Relaxed structures: ZrSi3O8

In ZrSi3O8, every Zr atom was replaced by Ge or Hf. Each began in the structure of ZrSi3O8, and the atoms and the lattice relaxed within its symmetry.

ZrSi3O8 (P2/m), relaxed in r2SCAN+D3(BJ)-ATM (our DFT code):
{"group": "P2/m", "cell": {"a": 4.324, "b": 2.806, "c": 8.839, "beta": 90.19}, "sites": [["O", "2m", 0.3051, 0, 0.8625], ["O", "2m", 0.3138, 0, 0.3181], ["O", "2n", 0.1892, 0.5, 0.0917], ["O", "2n", 0.2327, 0.5, 0.6197], ["Si", "1a", 0, 0, 0], ["Si", "2n", 0.4964, 0.5, 0.2279], ["Zr", "1c", 0, 0, 0.5]]}

HfSi3O8 (P2/m), relaxed in PBE (our DFT code) (doubtful):
{"group": "P2/m", "cell": {"a": 4.375, "b": 2.831, "c": 8.894, "beta": 90.21}, "sites": [["Hf", "1c", 0, 0, 0.5], ["O", "2m", 0.306, 0, 0.8612], ["O", "2m", 0.3147, 0, 0.3203], ["O", "2n", 0.1885, 0.5, 0.0922], ["O", "2n", 0.23, 0.5, 0.6172], ["Si", "1a", 0, 0, 0], ["Si", "2n", 0.4971, 0.5, 0.2297]]}

HfSi3O8 (P2/m), relaxed in LDA (VASP):
{"group": "P2/m", "cell": {"a": 4.3, "b": 2.797, "c": 8.75, "beta": 90.14}, "sites": [["Hf", "1c", 0, 0, 0.5], ["O", "2m", 0.3058, 0, 0.8614], ["O", "2m", 0.3123, 0, 0.321], ["O", "2n", 0.1891, 0.5, 0.0925], ["O", "2n", 0.2305, 0.5, 0.6171], ["Si", "1a", 0, 0, 0], ["Si", "2n", 0.4967, 0.5, 0.2299]]}

HfSi3O8 (P2/m), relaxed in r2SCAN+D3(BJ)-ATM (our DFT code):
{"group": "P2/m", "cell": {"a": 4.318, "b": 2.803, "c": 8.793, "beta": 90.21}, "sites": [["Hf", "1c", 0, 0, 0.5], ["O", "2m", 0.3053, 0, 0.8617], ["O", "2m", 0.3137, 0, 0.3201], ["O", "2n", 0.1894, 0.5, 0.0922], ["O", "2n", 0.2313, 0.5, 0.618], ["Si", "1a", 0, 0, 0], ["Si", "2n", 0.4969, 0.5, 0.2293]]}

GeSi3O8 (P2/m), held on the lattice of ZrSi3O8, relaxed in PBE (our DFT code):
{"group": "P2/m", "cell": {"a": 4.38, "b": 2.831, "c": 8.935, "beta": 90.2}, "sites": [["Ge", "1c", 0, 0, 0.5], ["O", "2m", 0.304, 0, 0.85], ["O", "2m", 0.3198, 0, 0.3326], ["O", "2n", 0.1921, 0.5, 0.0919], ["O", "2n", 0.2014, 0.5, 0.6005], ["Si", "1a", 0, 0, 0], ["Si", "2n", 0.4996, 0.5, 0.2412]]}

GeSi3O8 (P2/m), held on the lattice of ZrSi3O8, relaxed in LDA (VASP):
{"group": "P2/m", "cell": {"a": 4.307, "b": 2.8, "c": 8.809, "beta": 90.1}, "sites": [["Ge", "1c", 0, 0, 0.5], ["O", "2m", 0.3035, 0, 0.8501], ["O", "2m", 0.3162, 0, 0.3336], ["O", "2n", 0.1934, 0.5, 0.0924], ["O", "2n", 0.205, 0.5, 0.6017], ["Si", "1a", 0, 0, 0], ["Si", "2n", 0.4996, 0.5, 0.2418]]}
